Relaxed structures: MnFeGe2

Biaxial strain was applied to MnFeGe2 in the (0001) plane. Positive strain is tensile. The atoms and the rest of the lattice relaxed, so that the only stress is the imposed one.

MnFeGe2 (P6/mmm), -0.5% biaxial strain in the (0001) plane, spin-polarized, relaxed in LDA (Quantum ESPRESSO):
{"group": "P6/mmm", "cell": {"a": 4.872, "c": 7.897}, "sites": [["Fe", "3f", 0, 0.5, 0], ["Ge", "1a", 0, 0, 0], ["Ge", "1b", 0, 0, 0.5], ["Ge", "4h", "1/3", "2/3", 0.2492], ["Mn", "3g", 0, 0.5, 0.5]]}

MnFeGe2 (P6/mmm), +0.5% biaxial strain in the (0001) plane, spin-polarized, relaxed in LDA (Quantum ESPRESSO):
{"group": "P6/mmm", "cell": {"a": 4.921, "c": 7.856}, "sites": [["Fe", "3f", 0, 0.5, 0], ["Ge", "1a", 0, 0, 0], ["Ge", "1b", 0, 0, 0.5], ["Ge", "4h", "1/3", "2/3", 0.2492], ["Mn", "3g", 0, 0.5, 0.5]]}

MnFeGe2 (P6/mmm), +1% biaxial strain in the (0001) plane, spin-polarized, relaxed in LDA (Quantum ESPRESSO):
{"group": "P6/mmm", "cell": {"a": 4.945, "c": 7.836}, "sites": [["Fe", "3f", 0, 0.5, 0], ["Ge", "1a", 0, 0, 0], ["Ge", "1b", 0, 0, 0.5], ["Ge", "4h", "1/3", "2/3", 0.2492], ["Mn", "3g", 0, 0.5, 0.5]]}

MnFeGe2 (P6/mmm), +1% biaxial strain in the (0001) plane, other dimensions held, spin-polarized, relaxed in LDA (Quantum ESPRESSO):
{"group": "P6/mmm", "cell": {"a": 4.945, "c": 7.877}, "sites": [["Fe", "3f", 0, 0.5, 0], ["Ge", "1a", 0, 0, 0], ["Ge", "1b", 0, 0, 0.5], ["Ge", "4h", "1/3", "2/3", 0.2492], ["Mn", "3g", 0, 0.5, 0.5]]}
